Relaxed structures: Sr3GaN3

In Sr3GaN3, a fraction x of the Ga atoms was replaced by Al. Every composition used one cell of 14 atoms with 2 of these sites, and the atoms and the lattice relaxed.

Sr3GaN3 (P63/m), relaxed in PBE (our DFT code):
{"group": "P6_3/m", "cell": {"a": 7.617, "c": 5.438}, "sites": [["Ga", "2c", "1/3", "2/3", 0.25], ["N", "6h", 0.0946, 0.4012, 0.25], ["Sr", "6h", 0.0708, 0.3576, 0.75]]}

Sr3GaN3 (P63/m), relaxed in PBE+D3(BJ) (VASP):
{"group": "P6_3/m", "cell": {"a": 7.541, "c": 5.395}, "sites": [["Ga", "2c", "1/3", "2/3", 0.25], ["N", "6h", 0.0929, 0.3997, 0.25], ["Sr", "6h", 0.0731, 0.3574, 0.75]]}

Sr3GaN3 (P63/m), relaxed in r2SCAN (our DFT code):
{"group": "P6_3/m", "cell": {"a": 7.57, "c": 5.407}, "sites": [["Ga", "2c", "1/3", "2/3", 0.25], ["N", "6h", 0.0956, 0.4026, 0.25], ["Sr", "6h", 0.072, 0.358, 0.75]]}

Sr3GaN3 (P63/m), relaxed in PW91 (SIESTA):
{"group": "P6_3/m", "cell": {"a": 7.631, "c": 5.436}, "sites": [["Ga", "2c", "1/3", "2/3", 0.25], ["N", "6h", 0.0925, 0.3989, 0.25], ["Sr", "6h", 0.0716, 0.3575, 0.75]]}

Sr6AlGaN6 (P-6), relaxed in PBE+D3(BJ) (VASP):
{"group": "P-6", "cell": {"a": 7.548, "c": 5.377}, "sites": [["Al", "1a", 0, 0, 0], ["Ga", "1d", "1/3", "2/3", 0.5], ["N", "3j", 0.2583, 0.0269, 0], ["N", "3k", 0.0662, 0.6384, 0.5], ["Sr", "3j", 0.0238, 0.6162, 0], ["Sr", "3k", 0.3077, 0.0484, 0.5]]}

Sr6AlGaN6 (P-6), relaxed in PW91 (SIESTA):
{"group": "P-6", "cell": {"a": 7.638, "c": 5.419}, "sites": [["Al", "1a", 0, 0, 0], ["Ga", "1d", "1/3", "2/3", 0.5], ["N", "3j", 0.2585, 0.0272, 0], ["N", "3k", 0.0654, 0.638, 0.5], ["Sr", "3j", 0.0239, 0.6181, 0], ["Sr", "3k", 0.3075, 0.0468, 0.5]]}

Sr3AlN3 (P63/m), relaxed in PBE (our DFT code):
{"group": "P6_3/m", "cell": {"a": 7.65, "c": 5.388}, "sites": [["Al", "2c", "1/3", "2/3", 0.25], ["N", "6h", 0.1058, 0.4101, 0.25], ["Sr", "6h", 0.072, 0.3592, 0.75]]}
